Relaxed structures: Y4AsP2Se

In Y4AsP2Se, every As atom was replaced by V, Sb or Bi. Each began in the structure of Y4AsP2Se, and the atoms and the lattice relaxed within its symmetry.

Y4VP2Se (P2/m), spin-polarized, relaxed in PBEsol (our DFT code):
{"group": "P2/m", "cell": {"a": 7.01, "b": 3.939, "c": 7.035, "beta": 107.91}, "sites": [["P", "1e", 0.5, 0.5, 0], ["P", "1g", 0.5, 0, 0.5], ["Se", "1f", 0, 0.5, 0.5], ["V", "1a", 0, 0, 0], ["Y", "2m", 0.2699, 0, 0.7553], ["Y", "2n", 0.2749, 0.5, 0.2665]]}

Y4VP2Se (P2/m), spin-polarized, relaxed in BEEF-vdW (VASP):
{"group": "P2/m", "cell": {"a": 7.115, "b": 3.997, "c": 7.148, "beta": 107.83}, "sites": [["P", "1f", 0, 0.5, 0.5], ["P", "1g", 0.5, 0, 0.5], ["Se", "1e", 0.5, 0.5, 0], ["V", "1a", 0, 0, 0], ["Y", "2m", 0.2423, 0, 0.7269], ["Y", "2n", 0.2665, 0.5, 0.2773]]}

Y4VP2Se (P2/m), spin-polarized, relaxed in HSE06 (our DFT code):
{"group": "P2/m", "cell": {"a": 7.099, "b": 3.99, "c": 7.107, "beta": 107.4}, "sites": [["P", "1e", 0.5, 0.5, 0], ["P", "1g", 0.5, 0, 0.5], ["Se", "1f", 0, 0.5, 0.5], ["V", "1a", 0, 0, 0], ["Y", "2m", 0.271, 0, 0.7583], ["Y", "2n", 0.2782, 0.5, 0.2695]]}

Y4SbP2Se (P2/m), relaxed in PBEsol (our DFT code):
{"group": "P2/m", "cell": {"a": 7.02, "b": 4.051, "c": 7.109, "beta": 109.16}, "sites": [["P", "1f", 0, 0.5, 0.5], ["P", "1g", 0.5, 0, 0.5], ["Sb", "1a", 0, 0, 0], ["Se", "1e", 0.5, 0.5, 0], ["Y", "2m", 0.2462, 0, 0.7295], ["Y", "2n", 0.2611, 0.5, 0.272]]}

Y4SbP2Se (P2/m), relaxed in BEEF-vdW (VASP):
{"group": "P2/m", "cell": {"a": 7.12, "b": 4.108, "c": 7.216, "beta": 109.14}, "sites": [["P", "1f", 0, 0.5, 0.5], ["P", "1g", 0.5, 0, 0.5], ["Sb", "1a", 0, 0, 0], ["Se", "1e", 0.5, 0.5, 0], ["Y", "2m", 0.2446, 0, 0.7273], ["Y", "2n", 0.2608, 0.5, 0.2736]]}

Y4SbP2Se (P2/m), relaxed in HSE06 (our DFT code):
{"group": "P2/m", "cell": {"a": 7.092, "b": 4.095, "c": 7.178, "beta": 109.26}, "sites": [["P", "1f", 0, 0.5, 0.5], ["P", "1g", 0.5, 0, 0.5], ["Sb", "1a", 0, 0, 0], ["Se", "1e", 0.5, 0.5, 0], ["Y", "2m", 0.2453, 0, 0.7292], ["Y", "2n", 0.2599, 0.5, 0.2718]]}

Y4BiP2Se (P2/m), relaxed in PBEsol (our DFT code):
{"group": "P2/m", "cell": {"a": 7.048, "b": 4.064, "c": 7.168, "beta": 109.08}, "sites": [["Bi", "1a", 0, 0, 0], ["P", "1f", 0, 0.5, 0.5], ["P", "1g", 0.5, 0, 0.5], ["Se", "1e", 0.5, 0.5, 0], ["Y", "2m", 0.2477, 0, 0.7271], ["Y", "2n", 0.2647, 0.5, 0.2765]]}

Y4BiP2Se (P2/m), relaxed in BEEF-vdW (VASP):
{"group": "P2/m", "cell": {"a": 7.151, "b": 4.122, "c": 7.283, "beta": 109.05}, "sites": [["Bi", "1a", 0, 0, 0], ["P", "1f", 0, 0.5, 0.5], ["P", "1g", 0.5, 0, 0.5], ["Se", "1e", 0.5, 0.5, 0], ["Y", "2m", 0.2461, 0, 0.7246], ["Y", "2n", 0.2648, 0.5, 0.2786]]}

Y4BiP2Se (P2/m), relaxed in HSE06 (our DFT code):
{"group": "P2/m", "cell": {"a": 7.118, "b": 4.111, "c": 7.231, "beta": 109.19}, "sites": [["Bi", "1a", 0, 0, 0], ["P", "1f", 0, 0.5, 0.5], ["P", "1g", 0.5, 0, 0.5], ["Se", "1e", 0.5, 0.5, 0], ["Y", "2m", 0.2465, 0, 0.727], ["Y", "2n", 0.2631, 0.5, 0.2757]]}

Y4SbP2Se (P2/m), held on the lattice of Y4AsP2Se, relaxed in r2SCAN (our DFT code):
{"group": "P2/m", "cell": {"a": 7.013, "b": 4.048, "c": 7.038, "beta": 109.32}, "sites": [["P", "1f", 0, 0.5, 0.5], ["P", "1g", 0.5, 0, 0.5], ["Sb", "1a", 0, 0, 0], ["Se", "1e", 0.5, 0.5, 0], ["Y", "2m", 0.2463, 0, 0.7301], ["Y", "2n", 0.2606, 0.5, 0.2711]]}

Y4SbP2Se (P2/m), held on the lattice of Y4AsP2Se, relaxed in PBEsol (our DFT code):
{"group": "P2/m", "cell": {"a": 6.924, "b": 3.997, "c": 6.949, "beta": 109.32}, "sites": [["P", "1f", 0, 0.5, 0.5], ["P", "1g", 0.5, 0, 0.5], ["Sb", "1a", 0, 0, 0], ["Se", "1e", 0.5, 0.5, 0], ["Y", "2m", 0.2474, 0, 0.7306], ["Y", "2n", 0.2617, 0.5, 0.2713]]}

Y4SbP2Se (P2/m), held on the lattice of Y4AsP2Se, relaxed in BEEF-vdW (VASP):
{"group": "P2/m", "cell": {"a": 7.02, "b": 4.051, "c": 7.049, "beta": 109.3}, "sites": [["P", "1f", 0, 0.5, 0.5], ["P", "1g", 0.5, 0, 0.5], ["Sb", "1a", 0, 0, 0], ["Se", "1e", 0.5, 0.5, 0], ["Y", "2m", 0.2458, 0, 0.7285], ["Y", "2n", 0.2614, 0.5, 0.2728]]}

Y4SbP2Se (P2/m), held on the lattice of Y4AsP2Se, relaxed in HSE06 (our DFT code):
{"group": "P2/m", "cell": {"a": 6.993, "b": 4.037, "c": 7.017, "beta": 109.4}, "sites": [["P", "1f", 0, 0.5, 0.5], ["P", "1g", 0.5, 0, 0.5], ["Sb", "1a", 0, 0, 0], ["Se", "1e", 0.5, 0.5, 0], ["Y", "2m", 0.2464, 0, 0.7302], ["Y", "2n", 0.2605, 0.5, 0.2711]]}
